Crystal record: Ge4SSe2Te (Cmmm)

Ge4SSe2Te was derived from Pb4SSe2Te (Cmmm; itself made from PbTe by substitution) by replacing Pb by Ge.

Method
We optimised the atoms and lattice with plane-wave r2SCAN in our DFT code, keeping the symmetry. We then ran the hybrid MN12-SX (VASP) on the result. For comparison we relaxed it with PBEsol (our DFT code) and the machine-learned potential PET-OMat-S.

Computing times, on virtual CPUs of a shared AMD EPYC server
Method | k-points | One run
r2SCAN (our DFT code) | 4×4×7 | 37 s on 1 CPU
r2SCAN (GPAW) | 4×4×7 | not given
PBEsol (our DFT code) | 4×4×7 | 18 s on 1 CPU
MS1 (VASP) | 4×4×7 | not given
mBJ (VASP) | 4×4×7 | not given
MN12-SX (VASP) | 2×2×4 | not given
PET-OMat-S | n/a | under 1 s on 1 CPU
One run is the wall time to compute the 8-atom cell from scratch, at fixed geometry with those k-points, plus any analysis of its bands, orbitals and charges, which differs between methods.

A machine-learned potential finds that this structure, once disturbed, distorts and gains at least 27 meV per atom. Spin-orbit coupling is left out of the properties listed below, though the crystal holds Te. The formation energy's elemental references include the S8 molecule. MN12-SX is a screened hybrid meta-GGA of the Minnesota family, fitted to molecules and solids.

Properties
Property | r2SCAN | MN12-SX | PBEsol | PET-OMat-S
Band gap (eV) | 0.00 | 0.97 | 0.00 | n/a
Formation energy (eV/atom) | −0.086 | n/a | −0.198 | −0.156
Volume per atom (Å³) | 22.60 | n/a | 21.85 | 23.13
Bulk modulus (GPa) | n/a | n/a | 64 | 54
Shear modulus (GPa) | n/a | n/a | 47 | 33
Debye temperature from elasticity (K) | n/a | n/a | 336 | 287
Highest TO phonon at Γ (cm⁻¹) | n/a | n/a | 181 | 178

It has no band gap in r2SCAN.

Stability
The polar vibrations of monochalcogenides of Ge, Sn or Pb are sensitive to the pseudopotential, the basis and, with a narrow gap or none, the k-mesh. Under one functional, two programs can differ on them by tens of cm⁻¹, and even on whether the cell is stable, so a difference between methods needn't come from the functional. At 0 K, PBEsol finds it unstable, with imaginary vibration at the zone centre (down to 88i cm⁻¹).

Structure
The crystal is orthorhombic (Cmmm). Its primitive cell in extended XYZ format, in Å:
8
Lattice="3.9936 -5.6525 0 3.9936 5.6525 0 0 0 4.0042" pbc="T T T"
S 0 0 2.002
Se 1.997 2.826 0
Se 1.997 -2.826 0
Te 3.994 0 2.002
Ge 6.125 0 0
Ge 3.994 2.923 2.002
Ge 3.994 -2.923 2.002
Ge 1.862 0 0